Crystal record: KSbSe2 (P4/mbm)

KSbSe2 was derived from KAuSe2 (P4/mbm) by replacing Au by Sb.

VASP relaxed the cell in r2SCAN, with PBE PAW potentials (K_sv, Se, Sb), a 450 eV cutoff, Gaussian smearing of 0.1 eV. A copy was also relaxed with PBEsol (VASP), the machine-learned potential SevenNet-0 and LAK (VASP).

Computing times, on virtual CPUs of a shared Intel Xeon server
Method | k-points | One run
r2SCAN (VASP) | 5×5×11 | 3.5 min on 1 CPU
PBEsol (VASP) | 5×5×11 | 70 s on 1 CPU
LAK (VASP) | 5×5×11 | 2.4 min on 2 CPUs
MS1 (VASP) | 5×5×11 | 4.4 min on 1 CPU
HSE06 (VASP) | 3×3×6 | 9.1 min on 8 CPUs
SevenNet-0 | n/a | under 1 s on 1 CPU
One run is the wall time to compute the 8-atom cell from scratch, at fixed geometry with those k-points, plus any analysis of its bands, orbitals and charges, which differs between methods.

A machine-learned potential finds that this structure, once disturbed, distorts and gains at least 194 meV per atom. r2SCAN: This metal's shear constants change too much with the k-mesh or smearing to give. The density of states is a broadened average over interpolated bands, and can be 20% or more from the value at the Fermi level itself.

Property | Method and value
Formation energy (eV/atom) | r2SCAN gives −0.549, PBEsol gives −0.456, SevenNet-0 gives −0.575, LAK gives −0.495
Volume per atom (Å³) | r2SCAN gives 29.50, PBEsol gives 27.74, SevenNet-0 gives 31.10, LAK gives 30.90
Bulk modulus (GPa) | r2SCAN gives 21, SevenNet-0 gives 15
Density of states at E_F (states/eV per atom) | r2SCAN gives 0.68, PBEsol gives 0.65, LAK gives 0.72

It has no band gap in r2SCAN, and the states at the Fermi level are mainly Se p and Sb p.

At 0 K, PBEsol finds almost no stiffness against one strain.

The crystal is tetragonal (P4/mbm). Its primitive cell in JSON:
{"lattice_angstrom": [[7.8699, 0.0, 0.0], [0.0, 7.8699, 0.0], [0.0, 0.0, 3.8107]], "species": ["K", "K", "Se", "Se", "Se", "Se", "Sb", "Sb"], "fractional": [[0.0, 0.0, 0.0], [0.5, 0.5, 0.0], [0.1774, 0.6774, 0.5], [0.8226, 0.3226, 0.5], [0.3226, 0.1774, 0.5], [0.6774, 0.8226, 0.5], [0.0, 0.5, 0.0], [0.5, 0.0, 0.0]]}